Relaxed structures: ZrSnSi2O8

Biaxial strain was applied to ZrSnSi2O8 in the (001) plane. Positive strain is tensile. The atoms and the rest of the lattice relaxed, so that the only stress is the imposed one.

ZrSnSi2O8 (I-4), relaxed in r2SCAN (VASP):
{"group": "I-4", "cell": {"a": 4.705, "c": 10.648}, "sites": [["O", "8g", 0.1616, 0.2385, 0.826], ["O", "8g", 0.1619, 0.7422, 0.4233], ["Si", "2b", 0, 0, 0.5], ["Si", "2d", 0, 0.5, 0.75], ["Sn", "2c", 0, 0.5, 0.25], ["Zr", "2a", 0, 0, 0]]}

ZrSnSi2O8 (I-4), relaxed in PBEsol (VASP):
{"group": "I-4", "cell": {"a": 4.711, "c": 10.6}, "sites": [["O", "8g", 0.162, 0.238, 0.8275], ["O", "8g", 0.1641, 0.7417, 0.4225], ["Si", "2b", 0, 0, 0.5], ["Si", "2d", 0, 0.5, 0.75], ["Sn", "2c", 0, 0.5, 0.25], ["Zr", "2a", 0, 0, 0]]}

ZrSnSi2O8 (I-4), relaxed in MS-B86bl (VASP):
{"group": "I-4", "cell": {"a": 4.73, "c": 10.737}, "sites": [["O", "8g", 0.1622, 0.2387, 0.8261], ["O", "8g", 0.1633, 0.742, 0.4236], ["Si", "2b", 0, 0, 0.5], ["Si", "2d", 0, 0.5, 0.75], ["Sn", "2c", 0, 0.5, 0.25], ["Zr", "2a", 0, 0, 0]]}

ZrSnSi2O8 (I-4), -3% biaxial strain in the (001) plane, relaxed in r2SCAN (VASP):
{"group": "I-4", "cell": {"a": 4.564, "c": 11.028}, "sites": [["O", "8g", 0.1651, 0.2381, 0.8254], ["O", "8g", 0.1657, 0.7434, 0.4236], ["Si", "2b", 0, 0, 0.5], ["Si", "2d", 0, 0.5, 0.75], ["Sn", "2c", 0, 0.5, 0.25], ["Zr", "2a", 0, 0, 0]]}

ZrSnSi2O8 (I-4), -3% biaxial strain in the (001) plane, relaxed in PBEsol (VASP):
{"group": "I-4", "cell": {"a": 4.569, "c": 10.962}, "sites": [["O", "8g", 0.165, 0.2375, 0.827], ["O", "8g", 0.1673, 0.7428, 0.4226], ["Si", "2b", 0, 0, 0.5], ["Si", "2d", 0, 0.5, 0.75], ["Sn", "2c", 0, 0.5, 0.25], ["Zr", "2a", 0, 0, 0]]}

ZrSnSi2O8 (I-4), -3% biaxial strain in the (001) plane, relaxed in MS-B86bl (VASP):
{"group": "I-4", "cell": {"a": 4.588, "c": 11.135}, "sites": [["O", "8g", 0.1659, 0.2386, 0.8254], ["O", "8g", 0.1673, 0.7432, 0.4241], ["Si", "2b", 0, 0, 0.5], ["Si", "2d", 0, 0.5, 0.75], ["Sn", "2c", 0, 0.5, 0.25], ["Zr", "2a", 0, 0, 0]]}

ZrSnSi2O8 (I-4), -1.5% biaxial strain in the (001) plane, relaxed in r2SCAN (VASP):
{"group": "I-4", "cell": {"a": 4.634, "c": 10.827}, "sites": [["O", "8g", 0.1636, 0.2382, 0.8257], ["O", "8g", 0.164, 0.7428, 0.4234], ["Si", "2b", 0, 0, 0.5], ["Si", "2d", 0, 0.5, 0.75], ["Sn", "2c", 0, 0.5, 0.25], ["Zr", "2a", 0, 0, 0]]}

ZrSnSi2O8 (I-4), -1.5% biaxial strain in the (001) plane, relaxed in PBEsol (VASP):
{"group": "I-4", "cell": {"a": 4.64, "c": 10.771}, "sites": [["O", "8g", 0.1638, 0.2377, 0.8273], ["O", "8g", 0.1659, 0.7423, 0.4225], ["Si", "2b", 0, 0, 0.5], ["Si", "2d", 0, 0.5, 0.75], ["Sn", "2c", 0, 0.5, 0.25], ["Zr", "2a", 0, 0, 0]]}

ZrSnSi2O8 (I-4), -1.5% biaxial strain in the (001) plane, relaxed in MS-B86bl (VASP):
{"group": "I-4", "cell": {"a": 4.659, "c": 10.925}, "sites": [["O", "8g", 0.1643, 0.2386, 0.8257], ["O", "8g", 0.1655, 0.7426, 0.4239], ["Si", "2b", 0, 0, 0.5], ["Si", "2d", 0, 0.5, 0.75], ["Sn", "2c", 0, 0.5, 0.25], ["Zr", "2a", 0, 0, 0]]}

ZrSnSi2O8 (I-4), +1.5% biaxial strain in the (001) plane, relaxed in r2SCAN (VASP):
{"group": "I-4", "cell": {"a": 4.775, "c": 10.486}, "sites": [["O", "8g", 0.1588, 0.2388, 0.8265], ["O", "8g", 0.1591, 0.7416, 0.4231], ["Si", "2b", 0, 0, 0.5], ["Si", "2d", 0, 0.5, 0.75], ["Sn", "2c", 0, 0.5, 0.25], ["Zr", "2a", 0, 0, 0]]}

ZrSnSi2O8 (I-4), +1.5% biaxial strain in the (001) plane, relaxed in PBEsol (VASP):
{"group": "I-4", "cell": {"a": 4.781, "c": 10.444}, "sites": [["O", "8g", 0.1594, 0.2384, 0.8279], ["O", "8g", 0.1616, 0.7411, 0.4224], ["Si", "2b", 0, 0, 0.5], ["Si", "2d", 0, 0.5, 0.75], ["Sn", "2c", 0, 0.5, 0.25], ["Zr", "2a", 0, 0, 0]]}

ZrSnSi2O8 (I-4), +1.5% biaxial strain in the (001) plane, relaxed in MS-B86bl (VASP):
{"group": "I-4", "cell": {"a": 4.801, "c": 10.566}, "sites": [["O", "8g", 0.1594, 0.2389, 0.8266], ["O", "8g", 0.1605, 0.7415, 0.4233], ["Si", "2b", 0, 0, 0.5], ["Si", "2d", 0, 0.5, 0.75], ["Sn", "2c", 0, 0.5, 0.25], ["Zr", "2a", 0, 0, 0]]}

ZrSnSi2O8 (I-4), +3% biaxial strain in the (001) plane, relaxed in r2SCAN (VASP):
{"group": "I-4", "cell": {"a": 4.846, "c": 10.331}, "sites": [["O", "8g", 0.155, 0.2393, 0.8272], ["O", "8g", 0.1553, 0.7409, 0.4225], ["Si", "2b", 0, 0, 0.5], ["Si", "2d", 0, 0.5, 0.75], ["Sn", "2c", 0, 0.5, 0.25], ["Zr", "2a", 0, 0, 0]]}

ZrSnSi2O8 (I-4), +3% biaxial strain in the (001) plane, relaxed in PBEsol (VASP):
{"group": "I-4", "cell": {"a": 4.852, "c": 10.297}, "sites": [["O", "8g", 0.1558, 0.2389, 0.8285], ["O", "8g", 0.1582, 0.7405, 0.4221], ["Si", "2b", 0, 0, 0.5], ["Si", "2d", 0, 0.5, 0.75], ["Sn", "2c", 0, 0.5, 0.25], ["Zr", "2a", 0, 0, 0]]}

ZrSnSi2O8 (I-4), +3% biaxial strain in the (001) plane, relaxed in MS-B86bl (VASP):
{"group": "I-4", "cell": {"a": 4.872, "c": 10.408}, "sites": [["O", "8g", 0.1554, 0.2393, 0.8274], ["O", "8g", 0.1566, 0.7409, 0.4228], ["Si", "2b", 0, 0, 0.5], ["Si", "2d", 0, 0.5, 0.75], ["Sn", "2c", 0, 0.5, 0.25], ["Zr", "2a", 0, 0, 0]]}

ZrSnSi2O8 (I-4), +3% biaxial strain in the (001) plane, other dimensions held, relaxed in r2SCAN (VASP):
{"group": "I-4", "cell": {"a": 4.846, "c": 10.649}, "sites": [["O", "8g", 0.1581, 0.2391, 0.8252], ["O", "8g", 0.1596, 0.7421, 0.4248], ["Si", "2b", 0, 0, 0.5], ["Si", "2d", 0, 0.5, 0.75], ["Sn", "2c", 0, 0.5, 0.25], ["Zr", "2a", 0, 0, 0]]}

ZrSnSi2O8 (I-4), +3% biaxial strain in the (001) plane, other dimensions held, relaxed in PBEsol (VASP):
{"group": "I-4", "cell": {"a": 4.852, "c": 10.6}, "sites": [["O", "8g", 0.1581, 0.2386, 0.8268], ["O", "8g", 0.1618, 0.7415, 0.4242], ["Si", "2b", 0, 0, 0.5], ["Si", "2d", 0, 0.5, 0.75], ["Sn", "2c", 0, 0.5, 0.25], ["Zr", "2a", 0, 0, 0]]}

ZrSnSi2O8 (I-4), +3% biaxial strain in the (001) plane, other dimensions held, relaxed in MS-B86bl (VASP):
{"group": "I-4", "cell": {"a": 4.872, "c": 10.737}, "sites": [["O", "8g", 0.1586, 0.2392, 0.8253], ["O", "8g", 0.1612, 0.7421, 0.4253], ["Si", "2b", 0, 0, 0.5], ["Si", "2d", 0, 0.5, 0.75], ["Sn", "2c", 0, 0.5, 0.25], ["Zr", "2a", 0, 0, 0]]}
